Trigonal Ta2Cr3Ni from first principles

This crystal was derived from Ta2Cr3Fe (R-3m) by replacing Fe by Ni.

The geometry is from r2SCAN (VASP, 500 eV cutoff) under symmetry constraints. Values from PBEsol (Quantum ESPRESSO) and the machine-learned potential PET-OMat-S follow a separate relaxation.

Computing times, on virtual CPUs of a shared Intel Xeon server
Method | k-points | One run
r2SCAN (VASP) | 10×10×10 | not given
PBEsol (Quantum ESPRESSO) | 10×10×10 | 2.5 min on 8 CPUs
r2SCAN-L (VASP) | 10×10×10 | not given
RPA@PBEsol (VASP) | n/a | not given
PET-OMat-S | n/a | under 1 s on 1 CPU
One run is the wall time to compute the 6-atom cell from scratch, at fixed geometry with those k-points, plus any analysis of its bands, orbitals and charges, which differs between methods. The RPA's time for a cell covers about twenty starts of its program, on the primitive cell and several k-meshes, which count as one run.

The properties listed below are for a state with no moment on Cr or Ni. The density of states is a broadened average over interpolated bands, and can be 20% or more from the value at the Fermi level itself.

{"space_group": "R-3m (No. 166, hexagonal axes)", "abc_angstrom": [4.713, 4.713, 12.458], "angles": [90, 90, 120], "sites": [["Cr", "9d", 0, 0.5, 0.5], ["Ni", "3a", 0, 0, 0], ["Ta", "6c", 0, 0, 0.3786]]}

Formation energy (eV/atom): r2SCAN gives 0.039, PBEsol gives −0.120, PET-OMat-S gives −0.124
Volume per atom (Å³): r2SCAN gives 13.31, PBEsol gives 13.14, PET-OMat-S gives 13.56
Bulk modulus (GPa): PET-OMat-S gives 217
Density of states at E_F (states/eV per atom): r2SCAN gives 1.30, PBEsol gives 1.37

It has no band gap in r2SCAN.

At 0 K, PET-OMat-S finds no imaginary vibration in a supercell of 48 atoms. In r2SCAN it is unstable against its elements. The RPA's numerical error is about 5 meV per atom in a crystal with a clear gap and 15 in one without (40 in a magnetic metal), or at times three times that, so it doesn't resolve smaller differences. Its formation energies count from magnetic elements whose own energies can be 0.1 to 0.2 eV per atom off. In RPA@PBEsol (VASP), at the r2SCAN geometry and so with some strain energy, this crystal's formation energy from the elements is −0.094 eV/atom.